Trigonal PdNiCl6 from first principles

PdNiCl6 was modelled from PdNiF6 (R-3) by replacing F by Cl.

r2SCAN: meta-GGA DFT (our DFT code), gave the structure
HSE06: hybrid DFT (VASP), at the r2SCAN geometry
PBEsol: plane-wave DFT (our DFT code), relaxed for itself
PBEsol+SOC: plane-wave DFT (VASP), at the r2SCAN geometry

Computing times, on virtual CPUs of a shared AMD EPYC server
Method | k-points | One run
r2SCAN (our DFT code) | 7×7×7 | 2.3 min on 1 CPU
PBEsol (our DFT code) | 7×7×7 | 79 s on 1 CPU
PBEsol+SOC (VASP) | 7×7×7 | not given
mBEEF (VASP) | 7×7×7 | not given
HSE06 (VASP) | 4×4×4 | not given
PBE0 (VASP) | 3×3×3 | not given
PBEsol+DMFT (w2dynamics) | 8×8×8 | not given
One run is the wall time to compute the 8-atom cell from scratch, at fixed geometry with those k-points, plus any analysis of its bands, orbitals and charges, which differs between methods. Semilocal runs correct the energies, forces and stresses of PBE0 (VASP) for a coarse k-mesh, and a single run's time leaves them out. DMFT's k-points and times are for primitive cells, which can have fewer atoms, and one run covers its bands and all the iterations of its loop.

Bulk PdNiCl6 was computed with parallel spins. At its relaxed geometry under PBEsol, the lower of two antiparallel starts ends about 25 meV per magnetic atom lower, so the moment, gap and stability given are not the ground state's. That test may not hold for r2SCAN, which finds much larger moments.

The crystal is trigonal, R-3 (No. 148, hexagonal axes), with a = 5.938 Å, c = 16.142 Å. Its sites are Cl 18f (0.0122, 0.3374, 0.0830); Ni 3a (0, 0, 0); Pd 3b (0, 0, 1/2). Ni has 6 Cl at 2.38 Å; Pd has 6 Cl at 2.36 Å.

Property | r2SCAN | HSE06 | PBEsol | PBEsol+SOC
Band gap (eV) | 0.70 | 1.81 | 0.11 | 0.15
Formation energy (eV/atom) | −0.649 | n/a | −0.480 | n/a
Spin moment per atom (μB) | 0.25 | 0.25 | 0.25 | 0.25
Volume per atom (Å³) | 20.54 | n/a | 19.63 | n/a
Bulk modulus (GPa) | n/a | n/a | 41 | n/a
Harmonic-mean electron mass (m_e) | 2.038 | n/a | n/a | n/a

PBE0 typically makes a semiconductor's gap 0.5 eV too wide. The hybrid PBE0 in the program VASP disagrees on the band gap, giving 2.61 eV. Dynamical mean-field theory (PBEsol+DMFT in w2dynamics; U = 8.9 eV and J = 0.93 eV on Ni d; U = 5.2 eV and J = 0.7 eV on Pd d; a static U of 4 eV on Cl p) describes the paramagnet at 600 K. Such results depend on U and J, and a gap is typically 0.6 eV off. The paramagnet is an insulator, whose states are 34% Ni and Pd d just below the gap and 40% just above. It has a gap of about 1.2 eV and unscreened d moments of up to 1.8 μB.

At 0 K, r2SCAN finds no imaginary vibration at the zone centre.